Relaxed structures: Pt3Ag2

Films of Pt3Ag2 were cut with (0001) or (10-11) faces. Each has the bulk's composition, and bare surfaces. Indices refer to the conventional cell of the ordered crystal (R-3m). On the cubic axes of the simpler crystal in which Ag and Pt aren't told apart, (0001) is of the type {111} and (10-11) is of the type {733}. The in-plane lattice was held at the bulk's, and all atoms relaxed.

The (0001) surface of Pt3Ag2 (R-3m), 11.7 Å film, relaxed in r2SCAN:
5
Lattice="2.7819 0 0 -1.3909 2.4092 0 0 0 22.3682" pbc="T T F"
Pt 0 0 6.435
Ag 1.391 0.803 8.802
Pt 0 1.606 11.184
Ag 0 0 13.566
Pt 1.391 0.803 15.934

The (0001) surface of Pt3Ag2 (R-3m), 11.7 Å film, relaxed in PBEsol:
5
Lattice="2.7667 0 0 -1.3833 2.396 0 0 0 22.3682" pbc="T T F"
Pt 0 0 6.493
Ag 1.383 0.799 8.834
Pt 0 1.597 11.184
Ag 0 0 13.534
Pt 1.383 0.799 15.875
